Relaxed structures: Sb

Hydrostatic pressure was applied to Sb. The atoms and the lattice relaxed at each pressure.

Sb (Pm-3m), unstable to distortion according to a learned potential, relaxed in PBEsol (VASP):
{"group": "Pm-3m", "cell": {"a": 3.063}, "sites": [["Sb", "1a", 0, 0, 0]]}

Sb (Pm-3m), at 0.5 GPa, relaxed in PBEsol (VASP):
{"group": "Pm-3m", "cell": {"a": 3.055}, "sites": [["Sb", "1a", 0, 0, 0]]}

Sb (Pm-3m), at 0.5 GPa, relaxed in LDA (Quantum ESPRESSO):
{"group": "Pm-3m", "cell": {"a": 3.032}, "sites": [["Sb", "1a", 0, 0, 0]]}

Sb (Pm-3m), at 0.5 GPa, relaxed in r2SCAN (VASP):
{"group": "Pm-3m", "cell": {"a": 3.078}, "sites": [["Sb", "1a", 0, 0, 0]]}

Sb (Pm-3m), at 1 GPa, relaxed in PBEsol (VASP):
{"group": "Pm-3m", "cell": {"a": 3.047}, "sites": [["Sb", "1a", 0, 0, 0]]}

Sb (Pm-3m), at 1 GPa, relaxed in LDA (Quantum ESPRESSO):
{"group": "Pm-3m", "cell": {"a": 3.024}, "sites": [["Sb", "1a", 0, 0, 0]]}

Sb (Pm-3m), at 1 GPa, relaxed in r2SCAN (VASP):
{"group": "Pm-3m", "cell": {"a": 3.069}, "sites": [["Sb", "1a", 0, 0, 0]]}

Sb (Pm-3m), at 1.5 GPa, relaxed in PBEsol (VASP):
{"group": "Pm-3m", "cell": {"a": 3.039}, "sites": [["Sb", "1a", 0, 0, 0]]}

Sb (Pm-3m), at 1.5 GPa, relaxed in LDA (Quantum ESPRESSO):
{"group": "Pm-3m", "cell": {"a": 3.017}, "sites": [["Sb", "1a", 0, 0, 0]]}

Sb (Pm-3m), at 1.5 GPa, relaxed in r2SCAN (VASP):
{"group": "Pm-3m", "cell": {"a": 3.061}, "sites": [["Sb", "1a", 0, 0, 0]]}

Sb (Pm-3m), at 2 GPa, relaxed in PBEsol (VASP):
{"group": "Pm-3m", "cell": {"a": 3.032}, "sites": [["Sb", "1a", 0, 0, 0]]}

Sb (Pm-3m), at 2 GPa, relaxed in LDA (Quantum ESPRESSO):
{"group": "Pm-3m", "cell": {"a": 3.01}, "sites": [["Sb", "1a", 0, 0, 0]]}
